Relaxed structures: ZnS

Biaxial strain was applied to ZnS in the (0001) plane. Positive strain is tensile. The atoms and the rest of the lattice relaxed, so that the only stress is the imposed one.

ZnS (P63mc), -2.25% biaxial strain in the (0001) plane, relaxed in PBEsol (VASP):
{"group": "P6_3mc", "cell": {"a": 3.701, "c": 12.579}, "sites": [["S", "2a", 0, 0, 0.3146], ["S", "2b", "1/3", "2/3", 0.5643], ["Zn", "2a", 0, 0, 0.498], ["Zn", "2b", "1/3", "2/3", 0.7481]]}

ZnS (P63mc), -2.25% biaxial strain in the (0001) plane, other dimensions held, relaxed in PBEsol (VASP):
{"group": "P6_3mc", "cell": {"a": 3.701, "c": 12.397}, "sites": [["S", "2a", 0, 0, 0.314], ["S", "2b", "1/3", "2/3", 0.5637], ["Zn", "2a", 0, 0, 0.4986], ["Zn", "2b", "1/3", "2/3", 0.7487]]}
